Relaxed structures from a DFT study of interstitial Cu in MoS2 (R3m)

They can include metastable forms and reference structures, such as a clean host or a free molecule. Learned potentials proposed many of the starting structures, and made any amorphous part.

A periodic cell (CuMo16S32, charge +1), relaxed in r2SCAN+rVV10:
49
Lattice="6.3508 -3.6667 -6.1949 0 7.3333 -6.1949 6.3508 3.6667 6.1949" pbc="T T T"
Mo 6.378 3.683 -12.357
S 6.353 3.67 -7.766
S 11.113 6.416 -7.629
Mo 7.922 -0.901 -6.215
Mo 6.346 1.835 -6.214
Mo 9.504 1.837 -6.215
Mo 4.762 4.582 -6.213
Mo 7.936 4.583 -6.201
Mo 11.113 4.551 -6.164
Mo 3.181 7.314 -6.214
Mo 6.343 7.313 -6.214
Mo 9.497 7.35 -6.163
S 4.762 0.924 -4.655
S 7.925 0.923 -4.655
S 3.182 3.663 -4.655
S 6.342 3.663 -4.655
S 4.762 6.405 -4.653
S 6.348 -1.807 -4.632
S 9.501 3.653 -4.634
S 1.609 6.403 -4.633
S 7.916 6.403 -4.634
S 11.113 6.416 -4.622
S 4.762 -0.924 -1.582
S 7.946 -0.915 -1.556
S 3.182 1.838 -1.556
S 6.342 1.837 -1.556
S 9.527 1.825 -1.557
S 1.578 4.588 -1.582
S 4.761 4.574 -1.556
S 7.946 4.587 -1.582
S 11.113 4.578 -1.572
S 3.18 7.338 -1.555
S 6.344 7.338 -1.555
S 9.522 7.336 -1.572
Mo 4.762 2.749 0
Mo 7.952 2.765 -0.02
Mo 11.113 2.75 -0.007
Mo 6.37 5.503 -0.021
Mo 9.528 5.501 -0.019
Mo 7.938 8.249 -0.006
S 3.09 1.788 1.545
S 6.435 1.786 1.546
S 7.949 4.59 1.54
S 4.762 4.675 1.545
S 9.527 1.859 1.563
S 6.373 7.32 1.561
Cu 4.77 2.738 2.649
S 7.929 2.753 4.64
S 6.348 5.492 4.638

A periodic cell (CuMo16S32, charge -1), relaxed in r2SCAN+rVV10:
49
Lattice="6.3508 -3.6667 -6.1949 0 7.3333 -6.1949 6.3508 3.6667 6.1949" pbc="T T T"
Mo 6.322 3.677 -12.339
S 6.351 3.674 -7.773
S 11.112 6.411 -7.645
Mo 4.764 -0.916 -6.191
Mo 7.914 -0.91 -6.226
Mo 3.195 1.836 -6.22
Mo 6.33 1.835 -6.22
Mo 4.761 4.593 -6.216
Mo 7.941 4.577 -6.2
Mo 3.237 7.305 -6.218
Mo 6.287 7.307 -6.218
Mo 11.111 4.568 -6.146
Mo 9.553 7.341 -6.145
S 7.928 0.923 -4.671
S 3.186 3.667 -4.653
S 6.338 3.668 -4.654
S 6.343 -1.801 -4.615
S 4.762 0.931 -4.636
S 9.502 3.655 -4.621
S 1.616 6.413 -4.646
S 4.762 6.4 -4.61
S 7.908 6.413 -4.646
S 11.113 6.408 -4.549
S 4.761 -0.941 -1.635
S 3.18 1.834 -1.573
S 6.342 1.833 -1.574
S 9.542 1.818 -1.559
S 12.683 1.818 -1.559
S 1.582 4.592 -1.575
S 4.761 4.572 -1.59
S 7.942 4.591 -1.576
S 11.112 4.569 -1.595
S 3.193 7.348 -1.56
S 6.33 7.35 -1.558
S 9.523 7.34 -1.58
S 1.571 -0.901 -1.531
S 7.951 -0.901 -1.532
Mo 4.764 2.743 -0.019
Mo 7.958 2.755 -0.031
Mo 3.175 5.507 -0.025
Mo 6.35 5.505 -0.026
Mo 7.939 8.244 -0.005
S 3.096 1.792 1.54
S 6.43 1.79 1.543
S 7.948 4.589 1.523
S 9.531 1.865 1.578
S 4.762 4.666 1.557
S 6.372 7.323 1.572
Cu 4.77 2.723 2.643

A periodic cell (CuMo16S32, atomic moments summing to 0.8 μB), relaxed in r2SCAN+rVV10:
49
Lattice="6.3508 -3.6667 -6.1949 0 7.3333 -6.1949 6.3508 3.6667 6.1949" pbc="T T T"
Mo 6.354 3.68 -12.349
S 6.351 3.671 -7.77
S 11.112 6.415 -7.637
Mo 4.763 -0.917 -6.196
Mo 7.918 -0.907 -6.22
Mo 6.339 1.835 -6.217
Mo 4.762 4.587 -6.214
Mo 7.939 4.579 -6.2
Mo 11.112 4.559 -6.155
Mo 3.204 7.311 -6.215
Mo 6.321 7.312 -6.215
Mo 9.521 7.346 -6.155
S 7.926 0.923 -4.663
S 3.185 3.664 -4.653
S 6.34 3.664 -4.653
S 6.345 -1.806 -4.623
S 4.762 0.927 -4.645
S 9.503 3.654 -4.628
S 1.611 6.406 -4.638
S 4.762 6.404 -4.635
S 7.913 6.406 -4.638
S 11.113 6.414 -4.59
S 4.762 -0.929 -1.602
S 3.181 1.835 -1.565
S 6.343 1.834 -1.566
S 9.534 1.821 -1.558
S 1.579 4.589 -1.578
S 4.761 4.574 -1.574
S 7.944 4.588 -1.579
S 11.113 4.574 -1.583
S 3.186 7.342 -1.559
S 6.337 7.343 -1.558
S 9.523 7.338 -1.575
S 7.947 -0.91 -1.545
Mo 4.764 2.746 -0.011
Mo 7.955 2.759 -0.025
Mo 3.163 5.505 -0.023
Mo 6.362 5.504 -0.023
Mo 9.537 5.501 -0.022
Mo 7.939 8.246 -0.006
S 3.096 1.792 1.542
S 6.428 1.791 1.546
S 7.949 4.589 1.532
S 4.762 4.67 1.549
S 9.53 1.861 1.57
S 6.372 7.321 1.567
Cu 4.763 2.741 2.653
S 7.926 2.756 4.65
S 6.34 5.487 4.636

A periodic cell (CuMo16S32, charge -1), relaxed in r2SCAN+rVV10:
49
Lattice="6.3508 -3.6667 -6.1949 0 7.3333 -6.1949 6.3508 3.6667 6.1949" pbc="T T T"
Cu 4.699 4.551 -9.171
S 7.938 0.944 -7.759
S 6.382 3.679 -7.755
Mo 3.193 1.838 -6.199
Mo 6.337 1.843 -6.201
Mo 4.766 4.609 -6.184
Mo 7.961 4.611 -6.203
S 6.322 -1.826 -4.661
S 7.942 0.925 -4.666
S 1.574 6.452 -4.673
S 7.959 6.454 -4.665
S 11.121 6.474 -4.653
S 4.766 0.921 -4.646
S 3.168 3.69 -4.646
S 6.361 3.69 -4.642
S 9.545 3.693 -4.649
S 4.764 6.449 -4.625
S 1.597 -0.894 -1.573
S 4.769 -0.873 -1.589
S 7.932 -0.894 -1.57
S 3.186 1.857 -1.58
S 6.343 1.857 -1.575
S 9.525 1.861 -1.604
S 4.761 4.599 -1.588
S 7.938 4.607 -1.563
S 11.116 4.618 -1.598
S 6.343 7.35 -1.587
S 9.492 7.334 -1.559
S 3.18 7.351 -1.582
Mo 12.679 0.024 -0.05
Mo 3.191 0.025 -0.011
Mo 6.342 0.026 -0.006
Mo 9.555 0.022 -0.049
Mo 1.601 2.762 -0.043
Mo 4.763 2.772 -0.014
Mo 7.933 2.761 -0.041
Mo 11.117 2.773 -0.045
Mo 3.192 5.52 -0.019
Mo 6.336 5.521 -0.021
Mo 4.765 8.27 -0.04
Mo 7.92 8.276 -0.012
S 9.563 1.84 1.534
S 3.175 1.856 1.549
S 4.764 4.606 1.548
S 7.936 4.595 1.53
S 6.338 7.362 1.543
S 6.351 1.86 1.551
S 4.762 2.76 4.568
S 6.353 5.529 4.589

A periodic cell (CuMo32S64, charge -1), relaxed in r2SCAN+rVV10:
97
Lattice="-12.7017 0 0 -6.3508 -11 0 -6.3508 -3.6667 12.3898" pbc="T T T"
Mo -15.887 -11.005 0.024
Mo -12.689 -10.999 0.025
Mo -9.519 -10.992 0.01
Mo -6.353 -10.999 0.011
Mo -17.466 -8.251 0.011
Mo -7.942 -8.256 0.009
Mo -14.286 -8.243 0.008
Mo -11.111 -8.25 0.01
Mo -15.874 -5.498 0.011
Mo -12.703 -5.501 0.012
Mo -9.527 -5.51 0.025
Mo -6.347 -5.494 0.023
Mo -7.936 -2.751 0.037
Mo -14.289 -2.746 0.013
Mo -11.124 -2.74 0.028
Mo -4.761 -2.749 0.026
S -15.875 -9.164 1.566
S -12.698 -9.162 1.569
S -9.523 -9.165 1.568
S -6.354 -9.166 1.564
S -14.289 -6.416 1.565
S -11.117 -6.422 1.573
S -7.932 -6.424 1.57
S -4.759 -6.419 1.569
S -12.709 -3.669 1.574
S -9.529 -3.67 1.581
S -6.348 -3.668 1.59
S -3.169 -3.668 1.573
S -11.122 -0.909 1.578
S -7.937 -0.914 1.578
S -4.75 -0.912 1.573
S -1.588 -0.913 1.566
S -19.049 -11 4.632
S -15.877 -11.006 4.619
S -12.698 -11.003 4.621
S -9.523 -11 4.631
S -17.472 -8.256 4.618
S -11.1 -8.255 4.617
S -14.284 -8.249 4.602
S -7.934 -8.247 4.631
S -15.874 -5.495 4.6
S -12.696 -5.495 4.599
S -9.517 -5.494 4.617
S -6.357 -5.495 4.612
S -14.286 -2.737 4.619
S -11.104 -2.744 4.617
S -7.936 -2.748 4.632
S -4.765 -2.746 4.616
Mo -17.457 -10.087 6.181
Mo -14.297 -10.085 6.15
Mo -11.114 -10.082 6.179
Mo -7.938 -10.083 6.182
Mo -15.871 -7.326 6.157
Mo -12.699 -7.324 6.158
Mo -9.526 -7.323 6.178
Mo -6.346 -7.319 6.178
Mo -14.285 -4.585 6.158
Mo -11.111 -4.579 6.152
Mo -7.935 -4.581 6.179
Mo -4.771 -4.587 6.151
Mo -12.694 -1.837 6.181
Mo -9.524 -1.83 6.181
Mo -6.351 -1.832 6.179
Mo -3.176 -1.836 6.179
S -19.046 -11.003 7.736
S -15.869 -10.997 7.741
S -12.712 -10.994 7.726
S -9.527 -11.003 7.737
S -17.458 -8.245 7.726
S -14.285 -8.208 7.738
S -11.115 -8.246 7.729
S -7.936 -8.241 7.733
S -15.843 -5.516 7.737
S -12.727 -5.515 7.74
S -9.528 -5.491 7.733
S -6.347 -5.494 7.74
S -14.288 -2.756 7.729
S -11.109 -2.756 7.736
S -4.763 -2.761 7.728
S -7.935 -2.75 7.735
Cu -14.341 -6.448 9.44
S -19.048 -12.835 10.848
S -15.876 -12.832 10.836
S -12.702 -12.835 10.845
S -20.639 -10.078 10.84
S -17.464 -10.085 10.847
S -11.113 -10.083 10.849
S -12.677 -7.342 10.836
S -9.523 -7.329 10.848
S -17.47 -4.584 10.846
S -14.285 -4.557 10.846
S -7.937 -4.582 10.844
S -22.226 -12.836 10.852
S -14.286 -10.084 10.853
S -15.908 -7.35 10.851
S -19.054 -7.33 10.85
S -11.103 -4.583 10.85

A periodic cell (CuMo32S64, atomic moments summing to 0.8 μB), relaxed in r2SCAN+rVV10:
97
Lattice="-12.7017 0 0 -6.3508 -11 0 -6.3508 -3.6667 12.3898" pbc="T T T"
Mo -15.873 -11 0.042
Mo -12.708 -10.998 0.041
Mo -14.288 -8.252 0.031
Mo -11.118 -8.252 0.043
Mo -17.462 -8.245 0.044
Mo -15.883 -5.505 0.043
Mo -12.701 -5.5 0.043
Mo -9.526 -5.497 0.033
Mo -6.35 -5.499 0.033
Mo -7.94 -2.752 0.033
Mo -19.037 -10.99 0.094
Mo -9.544 -10.988 0.094
Mo -7.94 -8.251 0.055
Mo -14.289 -2.77 0.095
Mo -11.114 -2.751 0.054
Mo -4.765 -2.752 0.054
S -15.869 -9.164 1.591
S -12.71 -9.165 1.592
S -9.536 -9.145 1.623
S -6.342 -9.145 1.621
S -14.289 -6.426 1.591
S -11.111 -6.416 1.591
S -7.939 -6.407 1.591
S -4.767 -6.415 1.596
S -12.687 -3.687 1.622
S -9.519 -3.672 1.593
S -6.36 -3.672 1.593
S -3.191 -3.688 1.621
S -11.089 -0.92 1.62
S -7.939 -0.921 1.592
S -4.79 -0.92 1.619
S -1.589 -0.917 1.648
S -19.053 -11.004 4.599
S -15.875 -10.999 4.599
S -12.698 -10.998 4.597
S -9.523 -11.004 4.6
S -17.459 -8.255 4.596
S -14.289 -8.252 4.603
S -11.121 -8.258 4.59
S -7.935 -8.264 4.588
S -15.872 -5.502 4.595
S -12.705 -5.502 4.597
S -9.516 -5.499 4.608
S -6.357 -5.496 4.606
S -7.939 -2.756 4.601
S -14.289 -2.749 4.601
S -11.123 -2.746 4.588
S -4.753 -2.745 4.591
Mo -9.527 -7.369 6.141
Mo -6.356 -7.358 6.142
Mo -11.129 -4.564 6.144
Mo -4.747 -4.566 6.145
Mo -9.546 -1.835 6.145
Mo -6.335 -1.834 6.145
Mo -17.465 -10.084 6.151
Mo -14.287 -10.08 6.155
Mo -11.111 -10.08 6.152
Mo -7.937 -10.087 6.152
Mo -15.878 -7.335 6.154
Mo -12.703 -7.339 6.154
Mo -14.289 -4.579 6.152
Mo -7.934 -4.567 6.154
Mo -12.704 -1.834 6.154
Mo -3.173 -1.834 6.155
S -19.053 -11.002 7.712
S -15.883 -10.999 7.704
S -12.692 -10.997 7.706
S -9.524 -11.002 7.714
S -17.464 -8.26 7.705
S -14.29 -8.251 7.714
S -11.117 -8.262 7.711
S -7.939 -8.262 7.703
S -15.868 -5.496 7.707
S -12.709 -5.497 7.705
S -9.597 -5.547 7.711
S -6.28 -5.542 7.715
S -14.29 -2.75 7.714
S -11.123 -2.749 7.712
S -7.939 -2.67 7.72
S -4.756 -2.746 7.71
Cu -7.947 -4.595 8.876
S -22.23 -12.835 10.872
S -19.049 -12.836 10.868
S -15.877 -12.845 10.898
S -12.699 -12.844 10.898
S -20.639 -10.08 10.871
S -17.468 -10.086 10.873
S -14.289 -10.095 10.872
S -11.112 -10.086 10.868
S -19.062 -7.327 10.899
S -15.886 -7.328 10.87
S -12.693 -7.328 10.872
S -9.517 -7.329 10.897
S -17.473 -4.579 10.894
S -14.29 -4.582 10.869
S -11.105 -4.58 10.894
S -7.938 -4.584 11

A periodic cell (CuMo32S64, charge +1), relaxed in r2SCAN+rVV10:
97
Lattice="-12.7017 0 0 -6.3508 -11 0 -6.3508 -3.6667 12.3898" pbc="T T T"
Mo -15.874 -11.002 0.019
Mo -12.704 -11.002 0.019
Mo -14.289 -8.252 0.011
Mo -7.939 -8.253 0.028
Mo -17.464 -8.248 0.019
Mo -11.114 -8.248 0.019
Mo -15.879 -5.503 0.019
Mo -12.699 -5.503 0.019
Mo -9.527 -5.502 0.012
Mo -6.35 -5.502 0.012
Mo -11.115 -2.751 0.028
Mo -7.938 -2.751 0.012
Mo -4.761 -2.75 0.028
Mo -19.028 -10.987 0.061
Mo -9.551 -10.987 0.061
Mo -14.289 -2.78 0.062
S -15.873 -9.165 1.568
S -12.706 -9.166 1.568
S -9.534 -9.148 1.592
S -6.343 -9.148 1.593
S -14.29 -6.423 1.568
S -11.112 -6.417 1.57
S -7.939 -6.412 1.568
S -4.765 -6.417 1.57
S -12.688 -3.685 1.593
S -9.521 -3.671 1.568
S -6.356 -3.671 1.569
S -3.189 -3.684 1.593
S -11.093 -0.921 1.593
S -7.938 -0.92 1.57
S -4.784 -0.921 1.593
S -1.588 -0.918 1.603
S -19.054 -11.002 4.619
S -15.878 -10.997 4.614
S -12.701 -10.997 4.615
S -9.524 -11.002 4.619
S -17.462 -8.254 4.614
S -14.289 -8.251 4.622
S -11.117 -8.254 4.614
S -7.939 -8.259 4.612
S -15.873 -5.502 4.614
S -12.706 -5.502 4.614
S -9.52 -5.497 4.631
S -6.357 -5.497 4.631
S -7.939 -2.759 4.631
S -14.289 -2.748 4.619
S -11.121 -2.746 4.612
S -4.756 -2.747 4.612
Mo -17.466 -10.085 6.17
Mo -14.289 -10.086 6.173
Mo -11.113 -10.085 6.17
Mo -7.938 -10.087 6.174
Mo -9.525 -7.353 6.166
Mo -6.352 -7.353 6.165
Mo -15.878 -7.334 6.173
Mo -12.701 -7.334 6.173
Mo -14.289 -4.583 6.17
Mo -11.129 -4.574 6.165
Mo -7.938 -4.585 6.185
Mo -4.748 -4.574 6.165
Mo -12.704 -1.833 6.174
Mo -9.543 -1.827 6.166
Mo -6.334 -1.827 6.166
Mo -3.173 -1.833 6.174
S -19.053 -11.001 7.729
S -15.884 -10.994 7.726
S -12.694 -10.994 7.726
S -9.525 -11.001 7.729
S -17.462 -8.261 7.726
S -14.289 -8.251 7.729
S -11.116 -8.261 7.726
S -7.938 -8.259 7.728
S -15.867 -5.498 7.726
S -12.711 -5.498 7.726
S -9.606 -5.547 7.734
S -6.271 -5.547 7.734
S -14.289 -2.75 7.729
S -11.122 -2.746 7.728
S -7.939 -2.661 7.734
S -4.755 -2.747 7.728
Cu -7.935 -4.592 8.862
S -17.467 -10.086 10.85
S -11.112 -10.085 10.85
S -14.289 -4.582 10.85
S -22.229 -12.835 10.851
S -19.052 -12.835 10.851
S -15.879 -12.841 10.869
S -12.7 -12.841 10.869
S -20.64 -10.083 10.851
S -14.289 -10.092 10.851
S -19.059 -7.333 10.869
S -15.883 -7.331 10.851
S -12.695 -7.331 10.851
S -9.519 -7.332 10.869
S -17.47 -4.58 10.869
S -11.108 -4.58 10.869
S -7.938 -4.584 10.978

A periodic cell (CuMo16S32, charge +1), relaxed in r2SCAN+rVV10:
49
Lattice="6.3508 -3.6667 -6.1949 0 7.3333 -6.1949 6.3508 3.6667 6.1949" pbc="T T T"
Cu 7.931 4.575 -9.12
S 6.288 3.634 -7.819
Mo 6.351 1.82 -6.254
Mo 4.749 4.591 -6.253
Mo 7.939 4.585 -6.281
S 6.386 -1.849 -4.706
S 4.771 0.92 -4.682
S 7.94 0.909 -4.703
S 3.181 3.671 -4.682
S 6.36 3.673 -4.719
S 9.519 3.674 -4.72
S 1.589 6.45 -4.705
S 4.754 6.423 -4.7
S 7.94 6.407 -4.718
S 11.126 6.423 -4.7
S 4.764 -0.915 -1.622
S 7.94 -0.845 -1.624
S 3.192 1.841 -1.621
S 6.351 1.852 -1.599
S 9.529 1.852 -1.599
S 1.588 4.587 -1.625
S 4.78 4.575 -1.601
S 7.94 4.583 -1.59
S 11.099 4.574 -1.6
S 3.237 7.302 -1.626
S 6.369 7.327 -1.601
S 9.51 7.326 -1.601
Mo 3.178 0 -0.081
Mo 6.338 0.01 -0.057
Mo 9.542 0.009 -0.057
Mo 1.59 2.755 -0.085
Mo 3.177 5.487 -0.06
Mo 4.779 8.258 -0.059
Mo 7.94 2.75 -0.034
Mo 4.767 2.754 -0.042
Mo 11.113 2.753 -0.04
Mo 6.352 5.5 -0.038
Mo 9.527 5.5 -0.037
Mo 7.94 8.246 -0.042
S 3.146 1.819 1.489
S 6.348 1.829 1.513
S 9.532 1.829 1.513
S 4.757 4.587 1.512
S 7.939 4.584 1.522
S 6.347 7.338 1.512
S 7.94 2.735 4.576
S 4.765 2.752 4.572
S 6.338 5.508 4.575
Mo 6.351 3.667 6.114

A periodic cell (CuMo16S32, charge -1), relaxed in r2SCAN+rVV10:
49
Lattice="6.3508 -3.6667 -6.1949 0 7.3333 -6.1949 6.3508 3.6667 6.1949" pbc="T T T"
Cu 6.321 5.506 -8.87
S 4.776 0.929 -7.743
S 6.373 3.607 -7.702
S 3.195 3.666 -7.704
S 9.529 3.662 -7.699
S 4.733 6.439 -7.68
S 7.98 6.422 -7.707
Mo 3.178 1.818 -6.172
Mo 9.526 1.817 -6.165
Mo 1.582 4.578 -6.168
Mo 9.557 7.332 -6.151
Mo 6.373 1.793 -6.144
Mo 4.788 4.566 -6.138
Mo 7.94 4.571 -6.13
Mo 3.143 7.334 -6.144
Mo 6.374 7.342 -6.133
S 6.359 -1.839 -4.756
S 4.768 0.879 -4.62
S 7.95 0.881 -4.599
S 6.361 3.636 -4.567
S 3.18 3.654 -4.612
S 9.549 3.655 -4.608
S 1.565 6.42 -4.606
S 4.758 6.423 -4.588
S 7.968 6.419 -4.578
S 11.154 6.423 -4.62
S 6.365 1.805 -1.551
S 1.597 4.592 -1.558
S 4.766 10.06 -1.555
S 7.956 10.057 -1.568
S 3.205 1.827 -1.528
S 9.51 1.823 -1.537
S 4.78 4.577 -1.519
S 7.94 4.572 -1.536
S 6.366 7.319 -1.547
Mo 4.812 2.731 0.031
Mo 7.916 2.735 0.03
Mo 11.132 2.742 -0.042
Mo 1.589 2.751 -0.031
Mo 6.372 5.494 0.034
Mo 4.798 8.241 0.027
Mo 6.369 10.971 -0.031
S 6.367 1.832 1.631
S 9.553 1.846 1.566
S 3.17 1.85 1.571
S 4.782 4.575 1.588
S 7.944 4.575 1.595
S 6.367 7.327 1.607
S 6.367 5.478 4.573

A periodic cell (CuMo16S32, charge +1), relaxed in HSE06:
49
Lattice="6.3508 -3.6667 -6.1949 0 7.3333 -6.1949 6.3508 3.6667 6.1949" pbc="T T T"
Mo 6.377 3.682 -12.353
S 7.929 0.921 -7.758
S 6.347 -1.842 -7.731
S 6.354 3.671 -7.746
S 9.531 3.673 -7.731
S 1.576 6.42 -7.73
S 7.947 6.419 -7.73
S 11.113 6.417 -7.602
Mo 7.921 -0.903 -6.216
Mo 6.347 1.834 -6.215
Mo 9.505 1.838 -6.216
Mo 4.762 4.581 -6.214
Mo 7.938 4.582 -6.2
Mo 11.113 4.551 -6.159
Mo 3.18 7.312 -6.215
Mo 6.345 7.311 -6.215
Mo 9.499 7.348 -6.159
S 6.349 -1.807 -4.65
S 4.762 0.924 -4.675
S 7.926 0.923 -4.676
S 3.181 3.662 -4.675
S 6.343 3.663 -4.675
S 9.502 3.652 -4.652
S 1.61 6.403 -4.651
S 4.762 6.404 -4.675
S 7.915 6.403 -4.652
S 11.113 6.416 -4.635
S 4.761 -0.924 -1.563
S 7.944 4.588 -1.563
S 11.112 4.578 -1.552
S 9.52 7.338 -1.551
S 3.18 1.838 -1.54
S 6.343 1.838 -1.54
S 9.527 1.825 -1.537
S 4.761 4.576 -1.54
S 6.342 7.34 -1.536
Mo 4.762 2.749 -0.005
Mo 11.113 2.749 -0.006
Mo 7.955 2.763 -0.022
Mo 6.37 5.505 -0.021
Mo 9.528 5.5 -0.02
Mo 7.937 8.249 -0.005
S 3.095 1.789 1.518
S 6.431 1.788 1.518
S 9.526 1.86 1.544
S 7.949 4.589 1.518
S 4.762 4.671 1.517
S 6.373 7.319 1.543
Cu 4.768 2.74 2.662

A periodic cell (CuMo16S32, net moment 1 μB), relaxed in HSE06:
49
Lattice="6.3508 -3.6667 -6.1949 0 7.3333 -6.1949 6.3508 3.6667 6.1949" pbc="T T T"
Mo 6.38 3.686 -12.351
S 7.924 0.924 -7.76
S 4.762 6.405 -7.752
S 6.346 -1.844 -7.729
S 6.359 3.671 -7.743
S 9.528 3.675 -7.724
S 7.95 6.416 -7.729
S 11.114 6.413 -7.59
Mo 7.908 -0.885 -6.216
Mo 6.353 1.838 -6.215
Mo 9.485 1.841 -6.216
Mo 11.112 4.545 -6.154
Mo 1.587 4.589 -6.198
Mo 4.762 4.574 -6.214
Mo 7.94 4.59 -6.198
Mo 3.179 7.302 -6.217
Mo 6.347 7.303 -6.217
Mo 9.497 7.351 -6.157
S 6.351 -1.805 -4.651
S 4.762 0.924 -4.682
S 7.92 0.926 -4.674
S 9.496 3.649 -4.654
S 3.179 3.662 -4.677
S 6.345 3.662 -4.677
S 1.612 6.402 -4.65
S 4.763 6.4 -4.682
S 7.914 6.402 -4.65
S 11.114 6.414 -4.64
S 7.949 4.59 -1.566
S 3.166 1.835 -1.537
S 6.357 1.833 -1.539
S 9.528 1.822 -1.533
S 4.761 4.584 -1.534
S 11.112 4.577 -1.544
S 6.346 7.341 -1.528
S 9.516 7.337 -1.548
S 7.925 10.083 -1.534
Mo 4.765 2.739 -0.018
Mo 11.114 2.738 -0.004
Mo 7.964 2.78 -0.022
Mo 6.389 5.506 -0.022
Mo 9.522 5.504 -0.02
S 3.096 1.794 1.504
S 6.428 1.793 1.506
S 9.524 1.861 1.543
S 7.954 4.592 1.52
S 4.762 4.664 1.502
S 6.379 7.315 1.54
Cu 4.762 2.745 2.676

A periodic cell (CuMo16S32, charge -1), relaxed in HSE06:
49
Lattice="6.3508 -3.6667 -6.1949 0 7.3333 -6.1949 6.3508 3.6667 6.1949" pbc="T T T"
Cu 4.706 4.558 -9.163
S 7.938 0.941 -7.738
S 6.384 3.675 -7.734
Mo 3.194 1.837 -6.198
Mo 6.335 1.841 -6.201
Mo 4.766 4.606 -6.191
Mo 7.963 4.612 -6.207
S 6.324 -1.825 -4.685
S 4.765 0.92 -4.662
S 7.944 0.925 -4.686
S 3.165 3.691 -4.666
S 6.362 3.691 -4.666
S 9.544 3.694 -4.67
S 1.574 6.453 -4.69
S 7.957 6.452 -4.689
S 11.118 6.48 -4.673
S 4.764 6.45 -4.65
S 1.596 -0.894 -1.556
S 4.766 -0.865 -1.563
S 7.934 -0.894 -1.556
S 3.187 1.859 -1.562
S 6.344 1.858 -1.557
S 9.526 1.861 -1.585
S 4.763 4.6 -1.568
S 11.114 4.614 -1.577
S 6.342 7.349 -1.566
S 3.183 7.351 -1.565
S 7.939 4.604 -1.541
S 9.488 7.335 -1.534
Mo 9.551 0.022 -0.05
Mo 3.186 0.029 -0.011
Mo 6.346 0.026 -0.009
Mo 1.602 2.757 -0.039
Mo 4.763 2.774 -0.015
Mo 7.932 2.757 -0.037
Mo 11.116 2.775 -0.044
Mo 3.192 5.52 -0.019
Mo 6.337 5.521 -0.019
Mo 4.765 8.269 -0.037
Mo 7.913 8.279 -0.011
S 9.563 1.84 1.512
S 3.179 1.857 1.531
S 6.349 1.857 1.531
S 4.764 4.607 1.529
S 7.934 4.592 1.512
S 6.335 7.361 1.527
S 4.764 2.762 4.587
S 6.353 5.529 4.61
Mo 6.331 3.688 6.144

A periodic cell (CuMo16S32, charge +1), relaxed in DD-RSH-CAM:
49
Lattice="6.3508 -3.6667 -6.1949 0 7.3333 -6.1949 6.3508 3.6667 6.1949" pbc="T T T"
Mo 6.378 3.682 -12.348
S 7.929 0.922 -7.759
S 6.354 3.671 -7.746
S 9.532 3.675 -7.729
S 1.574 6.42 -7.729
S 7.948 6.419 -7.729
S 11.112 6.418 -7.585
Mo 7.92 -0.903 -6.218
Mo 6.347 1.833 -6.215
Mo 9.505 1.839 -6.218
Mo 11.113 4.55 -6.154
Mo 4.762 4.581 -6.214
Mo 7.938 4.582 -6.199
Mo 3.179 7.311 -6.217
Mo 6.345 7.31 -6.217
Mo 9.497 7.349 -6.154
S 4.762 0.925 -4.675
S 7.926 0.923 -4.679
S 3.182 3.662 -4.675
S 6.342 3.662 -4.675
S 9.5 3.651 -4.651
S 1.611 6.403 -4.65
S 4.762 6.404 -4.677
S 7.913 6.403 -4.651
S 6.349 -1.805 -4.649
S 11.113 6.416 -4.63
S 4.761 -0.924 -1.564
S 7.945 4.588 -1.564
S 11.112 4.578 -1.552
S 9.52 7.338 -1.551
S 3.179 1.837 -1.542
S 6.344 1.837 -1.542
S 9.529 1.823 -1.536
S 12.696 1.823 -1.535
S 4.761 4.577 -1.543
S 6.342 7.342 -1.534
Mo 4.762 2.748 -0.009
Mo 11.113 2.749 -0.005
Mo 7.956 2.763 -0.024
Mo 6.371 5.506 -0.023
Mo 9.529 5.5 -0.02
Mo 7.938 8.249 -0.004
S 3.092 1.788 1.509
S 6.433 1.787 1.509
S 9.526 1.862 1.545
S 7.949 4.589 1.516
S 4.762 4.673 1.509
S 6.374 7.318 1.544
Cu 4.768 2.74 2.67

A periodic cell (CuMo16S32, net moment 1 μB), relaxed in DD-RSH-CAM:
49
Lattice="6.3508 -3.6667 -6.1949 0 7.3333 -6.1949 6.3508 3.6667 6.1949" pbc="T T T"
Mo 6.383 3.687 -12.341
S 7.923 0.925 -7.763
S 4.762 6.404 -7.755
S 6.36 3.672 -7.743
S 9.53 3.679 -7.721
S 7.955 6.415 -7.728
S 11.114 6.414 -7.563
Mo 7.905 -0.885 -6.22
Mo 6.353 1.837 -6.217
Mo 9.483 1.843 -6.22
Mo 1.586 4.59 -6.196
Mo 4.762 4.574 -6.216
Mo 7.94 4.59 -6.196
Mo 3.177 7.3 -6.221
Mo 6.35 7.3 -6.221
Mo 11.112 4.543 -6.144
Mo 9.494 7.352 -6.146
S 4.762 0.925 -4.683
S 7.921 0.925 -4.678
S 9.493 3.646 -4.651
S 3.18 3.661 -4.678
S 6.344 3.661 -4.678
S 4.763 6.401 -4.687
S 6.352 -1.801 -4.649
S 1.616 6.401 -4.647
S 7.91 6.401 -4.647
S 11.114 6.414 -4.63
S 7.95 4.591 -1.569
S 3.163 1.833 -1.543
S 6.36 1.831 -1.544
S 9.531 1.819 -1.531
S 12.694 1.819 -1.532
S 4.761 4.588 -1.539
S 11.112 4.575 -1.544
S 6.344 7.345 -1.526
S 9.514 7.338 -1.548
S 7.92 10.082 -1.533
Mo 4.765 2.739 -0.026
Mo 11.114 2.737 -0.003
Mo 7.967 2.78 -0.026
Mo 6.391 5.508 -0.026
Mo 9.522 5.504 -0.022
S 3.094 1.793 1.49
S 6.431 1.792 1.492
S 9.523 1.865 1.545
S 7.953 4.591 1.516
S 4.762 4.667 1.489
S 6.382 7.312 1.543
Cu 4.762 2.745 2.69
